Relaxed structures: In3AsSb2

Films of In3AsSb2 with (100) faces were cut to different thicknesses. Each has the bulk's composition, and bare surfaces. Indices refer to the conventional cell of the ordered crystal (I-4m2). On the cubic axes of the simpler crystal in which As and Sb aren't told apart, (100) is of the type {110}. The in-plane lattice was held at the bulk's, and all atoms relaxed.

The (100) surface of In3AsSb2 (I-4m2), 4.5 Å film, relaxed in PBEsol (VASP):
12
Lattice="4.5194 0 0 0 19.0687 0 0 0 15.2646" pbc="T T F"
Sb 0 1.754 5.974
Sb 0 8.272 6.04
As 0 14.538 6.579
In 2.26 2.965 7.099
In 2.26 9.333 7.313
In 2.26 15.577 7.55
In 0 6.043 7.715
In 0 18.867 7.952
In 0 12.499 8.165
As 2.26 5.004 8.685
Sb 2.26 17.806 9.225
Sb 2.26 11.288 9.29

The (100) surface of In3AsSb2 (I-4m2), 6.8 Å film, relaxed in PBEsol (VASP):
18
Lattice="4.5194 0 0 0 19.0687 0 0 0 17.5291" pbc="T T F"
Sb 0 1.654 6.185
Sb 0 7.772 6.173
As 0 14.259 6.351
In 2.26 9.233 6.928
In 2.26 15.55 6.944
In 2.26 3.089 6.984
In 0 0.4 8.765
As 2.26 5.036 8.765
In 0 6.552 8.765
Sb 2.26 11.378 8.765
In 0 13.11 8.765
Sb 2.26 17.727 8.765
In 2.26 3.089 10.546
In 2.26 9.233 10.602
In 2.26 15.55 10.585
As 0 14.259 11.178
Sb 0 1.654 11.344
Sb 0 7.772 11.357

The (100) surface of In3AsSb2 (I-4m2), 9.1 Å film, relaxed in PBEsol (VASP):
24
Lattice="4.5194 0 0 0 19.0687 0 0 0 19.7937" pbc="T T F"
Sb 0 1.89 6.15
As 0 14.195 6.229
Sb 0 7.657 6.264
In 2.26 15.428 6.927
In 2.26 9.065 7.121
In 2.26 3.138 7.238
In 0 0.263 8.466
In 0 12.921 8.55
Sb 2.26 17.646 8.646
In 0 6.438 8.827
Sb 2.26 11.256 8.857
As 2.26 4.981 9.086
As 0 14.516 10.708
Sb 0 1.721 10.937
In 2.26 15.972 10.967
Sb 0 8.112 11.148
In 2.26 3.387 11.244
In 2.26 9.797 11.328
In 0 12.672 12.556
In 0 18.6 12.672
In 0 5.894 12.867
Sb 2.26 17.191 13.53
As 2.26 4.66 13.565
Sb 2.26 11.424 13.643
